Relaxed structures: CdHgSSe

The amount of Cu in CdHgSSe was varied, by putting it in place of one Cd atom in cells of 28 and 16 atoms. In each cell the atoms and the lattice relaxed.

Cu substituting for Cd in CdHgSSe (R3m), 14.3% Cu, relaxed in PBE (VASP):
{"group": "R3", "cell": {"a": 11.258, "c": 21.125}, "sites": [["Cd", "9b", 0.0528, 0.8091, 0.6615], ["Cd", "9b", 0.1403, 0.4223, 0.996], ["Cu", "3a", 0, 0, 0.9938], ["Hg", "3a", 0, 0, 0.5041], ["Hg", "9b", 0.0446, 0.8156, 0.1695], ["Hg", "9b", 0.144, 0.4318, 0.5095], ["S", "3a", 0, 0, 0.6265], ["S", "9b", 0.0497, 0.812, 0.292], ["S", "9b", 0.158, 0.4479, 0.6299], ["Se", "3a", 0, 0, 0.111], ["Se", "9b", 0.0467, 0.809, 0.7894], ["Se", "9b", 0.1394, 0.427, 0.1239]]}

Cu substituting for Cd in CdHgSSe (R3m), 25% Cu, relaxed in PBE (VASP):
{"group": "R3m", "cell": {"a": 8.456, "c": 20.918}, "sites": [["Cd", "9b", 0.168, 0.3361, 0.3386], ["Cu", "3a", 0, 0, 0.0058], ["Hg", "3a", 0, 0, 0.4988], ["Hg", "9b", 0.011, 0.5055, 0.4918], ["S", "3a", 0, 0, 0.3755], ["S", "9b", 0.1776, 0.3553, 0.7037], ["Se", "3a", 0, 0, 0.8866], ["Se", "9b", 0.0053, 0.5027, 0.877]]}
